Relaxed structures: TiPtGe

In TiPtGe, a fraction x of the Ge atoms was replaced by Si. Every composition used one cell of 12 atoms with 4 of these sites, and the atoms and the lattice relaxed.

TiPtGe (F-43m), relaxed in mBEEF (VASP):
{"group": "F-43m", "cell": {"a": 5.914}, "sites": [["Ge", "4b", 0, 0, 0.5], ["Pt", "4d", 0.25, 0.25, 0.75], ["Ti", "4a", 0, 0, 0]]}

TiPtGe (F-43m), relaxed in vdW-DF-C09 (SIESTA):
{"group": "F-43m", "cell": {"a": 5.943}, "sites": [["Ge", "4b", 0, 0, 0.5], ["Pt", "4d", 0.25, 0.25, 0.75], ["Ti", "4a", 0, 0, 0]]}

Ti4Pt4SiGe3 (P-43m), relaxed in r2SCAN (VASP):
{"group": "P-43m", "cell": {"a": 5.93}, "sites": [["Ge", "3d", 0, 0, 0.5], ["Pt", "4e", 0.2538, 0.2538, 0.7462], ["Si", "1b", 0.5, 0.5, 0.5], ["Ti", "1a", 0, 0, 0], ["Ti", "3c", 0, 0.5, 0.5]]}

Ti4Pt4SiGe3 (P-43m), relaxed in LDA (GPAW):
{"group": "P-43m", "cell": {"a": 5.854}, "sites": [["Ge", "3d", 0, 0, 0.5], ["Pt", "4e", 0.2535, 0.2535, 0.7465], ["Si", "1b", 0.5, 0.5, 0.5], ["Ti", "1a", 0, 0, 0], ["Ti", "3c", 0, 0.5, 0.5]]}

Ti4Pt4SiGe3 (P-43m), relaxed in mBEEF (VASP):
{"group": "P-43m", "cell": {"a": 5.889}, "sites": [["Ge", "3d", 0, 0, 0.5], ["Pt", "4e", 0.2535, 0.2535, 0.7465], ["Si", "1b", 0.5, 0.5, 0.5], ["Ti", "1a", 0, 0, 0], ["Ti", "3c", 0, 0.5, 0.5]]}

Ti2Pt2SiGe (P-4m2), relaxed in r2SCAN (VASP):
{"group": "P-4m2", "cell": {"a": 4.177, "c": 5.914}, "sites": [["Ge", "1b", 0.5, 0.5, 0], ["Pt", "2g", 0, 0.5, 0.2571], ["Si", "1d", 0, 0, 0.5], ["Ti", "1a", 0, 0, 0], ["Ti", "1c", 0.5, 0.5, 0.5]]}

Ti2Pt2SiGe (P-4m2), relaxed in LDA (GPAW):
{"group": "P-4m2", "cell": {"a": 4.126, "c": 5.841}, "sites": [["Ge", "1b", 0.5, 0.5, 0], ["Pt", "2g", 0, 0.5, 0.2566], ["Si", "1d", 0, 0, 0.5], ["Ti", "1a", 0, 0, 0], ["Ti", "1c", 0.5, 0.5, 0.5]]}

Ti2Pt2SiGe (P-4m2), relaxed in mBEEF (VASP):
{"group": "P-4m2", "cell": {"a": 4.147, "c": 5.869}, "sites": [["Ge", "1b", 0.5, 0.5, 0], ["Pt", "2g", 0, 0.5, 0.2567], ["Si", "1d", 0, 0, 0.5], ["Ti", "1a", 0, 0, 0], ["Ti", "1c", 0.5, 0.5, 0.5]]}

Ti2Pt2SiGe (P-4m2), relaxed in vdW-DF-C09 (SIESTA):
{"group": "P-4m2", "cell": {"a": 4.172, "c": 5.908}, "sites": [["Ge", "1b", 0.5, 0.5, 0], ["Pt", "2g", 0, 0.5, 0.2575], ["Si", "1d", 0, 0, 0.5], ["Ti", "1a", 0, 0, 0], ["Ti", "1c", 0.5, 0.5, 0.5]]}

Ti4Pt4Si3Ge (P-43m), relaxed in r2SCAN (VASP):
{"group": "P-43m", "cell": {"a": 5.89}, "sites": [["Ge", "1a", 0, 0, 0], ["Pt", "4e", 0.2533, 0.2533, 0.2533], ["Si", "3c", 0, 0.5, 0.5], ["Ti", "1b", 0.5, 0.5, 0.5], ["Ti", "3d", 0, 0, 0.5]]}

Ti4Pt4Si3Ge (P-43m), relaxed in LDA (GPAW):
{"group": "P-43m", "cell": {"a": 5.819}, "sites": [["Ge", "1a", 0, 0, 0], ["Pt", "4e", 0.2531, 0.2531, 0.2531], ["Si", "3c", 0, 0.5, 0.5], ["Ti", "1b", 0.5, 0.5, 0.5], ["Ti", "3d", 0, 0, 0.5]]}

Ti4Pt4Si3Ge (P-43m), relaxed in mBEEF (VASP):
{"group": "P-43m", "cell": {"a": 5.846}, "sites": [["Ge", "1a", 0, 0, 0], ["Pt", "4e", 0.2532, 0.2532, 0.2532], ["Si", "3c", 0, 0.5, 0.5], ["Ti", "1b", 0.5, 0.5, 0.5], ["Ti", "3d", 0, 0, 0.5]]}

TiPtSi (F-43m), relaxed in mBEEF (VASP):
{"group": "F-43m", "cell": {"a": 5.829}, "sites": [["Pt", "4d", 0.25, 0.25, 0.75], ["Si", "4b", 0, 0, 0.5], ["Ti", "4a", 0, 0, 0]]}
